Relaxed structures: Ga5P3As2

Films of Ga5P3As2 with (100) faces were cut to different thicknesses. Each has the bulk's composition, and bare surfaces. Indices refer to the conventional cell of the ordered crystal (Imm2). On the cubic axes of the simpler crystal in which P and As aren't told apart, (100) is of the type {110}. The in-plane lattice was held at the bulk's, and all atoms relaxed.

The (100) surface of Ga5P3As2 (Imm2), 3.9 Å film, relaxed in HSE06:
20
Lattice="5.5448 0 0 0 19.6327 0 0 0 14.9549" pbc="T T F"
As 1.589 3.938 6.181
As 1.589 15.695 6.181
P 1.6 0 6.318
P 1.596 7.88 6.379
P 1.596 11.752 6.379
Ga 2.576 1.942 7.154
Ga 2.553 5.923 7.209
Ga 2.567 9.816 7.235
Ga 2.553 13.71 7.209
Ga 2.576 17.691 7.154
Ga 5.339 0 7.72
Ga 5.326 3.894 7.746
Ga 5.326 15.739 7.746
Ga 5.348 7.875 7.801
Ga 5.348 11.758 7.801
P 4.368 1.936 8.576
P 4.372 9.816 8.636
P 4.368 17.697 8.576
As 4.361 5.878 8.774
As 4.361 13.754 8.774

The (100) surface of Ga5P3As2 (Imm2), 3.9 Å film, relaxed in PBEsol:
20
Lattice="5.5175 0 0 0 19.5432 0 0 0 14.9549" pbc="T T F"
As 1.586 3.921 6.171
As 1.586 15.622 6.171
P 1.596 0 6.308
P 1.592 7.844 6.37
P 1.592 11.699 6.37
Ga 2.559 1.934 7.167
Ga 2.537 5.895 7.223
Ga 2.549 9.772 7.248
Ga 2.537 13.648 7.223
Ga 2.559 17.61 7.167
Ga 5.308 0 7.707
Ga 5.295 3.876 7.732
Ga 5.295 15.667 7.732
Ga 5.317 7.838 7.788
Ga 5.317 11.705 7.788
P 4.35 1.927 8.584
P 4.354 9.772 8.647
P 4.35 17.616 8.584
As 4.345 5.85 8.783
As 4.345 13.693 8.783

The (100) surface of Ga5P3As2 (Imm2), 3.9 Å film, relaxed in r2SCAN:
20
Lattice="5.5301 0 0 0 19.582 0 0 0 14.9549" pbc="T T F"
As 1.585 3.928 6.188
As 1.585 15.654 6.188
P 1.596 0 6.325
P 1.592 7.86 6.385
P 1.592 11.722 6.385
Ga 2.568 1.937 7.156
Ga 2.546 5.907 7.209
Ga 2.559 9.791 7.237
Ga 2.546 13.675 7.209
Ga 2.568 17.645 7.156
Ga 5.324 0 7.718
Ga 5.312 3.884 7.746
Ga 5.312 15.698 7.746
Ga 5.333 7.854 7.799
Ga 5.333 11.728 7.799
P 4.357 1.931 8.57
P 4.361 9.791 8.63
P 4.357 17.651 8.57
As 4.35 5.863 8.767
As 4.35 13.719 8.767

The (100) surface of Ga5P3As2 (Imm2), 5.9 Å film, relaxed in HSE06:
30
Lattice="5.5448 0 0 0 19.6327 0 0 0 16.9098" pbc="T T F"
As 1.351 3.903 6.206
As 1.351 15.73 6.206
P 1.403 0 6.347
P 1.387 7.904 6.326
P 1.387 11.728 6.326
Ga 2.529 5.937 6.82
Ga 2.529 13.696 6.82
Ga 2.6 1.928 6.857
Ga 2.598 9.816 6.863
Ga 2.6 17.704 6.857
Ga 0.225 0 8.455
P 4.348 1.934 8.455
Ga 0.214 3.866 8.455
As 4.351 5.901 8.455
Ga 0.251 7.91 8.455
P 4.352 9.816 8.455
Ga 0.251 11.722 8.455
As 4.351 13.732 8.455
Ga 0.214 15.767 8.455
P 4.348 17.699 8.455
Ga 2.598 9.816 10.047
Ga 2.6 1.928 10.053
Ga 2.529 5.937 10.09
Ga 2.529 13.696 10.09
Ga 2.6 17.704 10.053
P 1.403 0 10.563
P 1.387 7.904 10.584
P 1.387 11.728 10.584
As 1.351 3.903 10.704
As 1.351 15.73 10.704

The (100) surface of Ga5P3As2 (Imm2), 5.9 Å film, relaxed in PBEsol:
30
Lattice="5.5175 0 0 0 19.5432 0 0 0 16.9098" pbc="T T F"
As 1.336 3.885 6.202
As 1.336 15.658 6.202
P 1.383 0 6.345
P 1.371 7.87 6.321
P 1.371 11.673 6.321
Ga 2.511 5.909 6.837
Ga 2.511 13.634 6.837
Ga 2.58 1.919 6.876
Ga 2.582 9.772 6.88
Ga 2.58 17.624 6.876
Ga 0.237 0 8.455
P 4.336 1.924 8.455
Ga 0.236 3.842 8.455
As 4.343 5.873 8.455
Ga 0.271 7.878 8.455
P 4.342 9.772 8.455
Ga 0.271 11.665 8.455
As 4.343 13.671 8.455
Ga 0.236 15.701 8.455
P 4.336 17.619 8.455
Ga 2.58 1.919 10.034
Ga 2.582 9.772 10.029
Ga 2.58 17.624 10.034
Ga 2.511 5.909 10.072
Ga 2.511 13.634 10.072
P 1.383 0 10.565
P 1.371 7.87 10.588
P 1.371 11.673 10.588
As 1.336 3.885 10.708
As 1.336 15.658 10.708

The (100) surface of Ga5P3As2 (Imm2), 5.9 Å film, relaxed in r2SCAN:
30
Lattice="5.5301 0 0 0 19.582 0 0 0 16.9098" pbc="T T F"
As 1.349 3.894 6.21
As 1.349 15.688 6.21
P 1.384 7.883 6.329
P 1.384 11.699 6.329
P 1.398 0 6.35
Ga 2.523 5.921 6.822
Ga 2.523 13.661 6.822
Ga 2.592 1.923 6.86
Ga 2.589 9.791 6.866
Ga 2.592 17.659 6.86
Ga 0.223 0 8.455
P 4.336 1.93 8.455
Ga 0.216 3.856 8.455
As 4.339 5.885 8.455
Ga 0.251 7.89 8.455
P 4.34 9.791 8.455
Ga 0.251 11.692 8.455
As 4.339 13.697 8.455
Ga 0.216 15.726 8.455
P 4.336 17.652 8.455
Ga 2.592 1.923 10.05
Ga 2.589 9.791 10.044
Ga 2.592 17.659 10.05
Ga 2.523 5.921 10.088
Ga 2.523 13.661 10.088
P 1.398 0 10.56
P 1.384 7.883 10.581
P 1.384 11.699 10.581
As 1.349 3.894 10.7
As 1.349 15.688 10.7
